Relaxed structures: NaLiC2

In NaLiC2, every C atom was replaced by Si or Ge. Each began in the structure of NaLiC2, and the atoms and the lattice relaxed within its symmetry.

NaLiSi2 (Imm2), unstable to distortion according to a learned potential, relaxed in PBEsol (Quantum ESPRESSO):
{"group": "Imm2", "cell": {"a": 4.536, "b": 6.923, "c": 6.444}, "sites": [["Li", "2b", 0, 0.5, 0.7473], ["Na", "2b", 0, 0.5, 0.2466], ["Si", "4d", 0, 0.1551, 0.003]]}
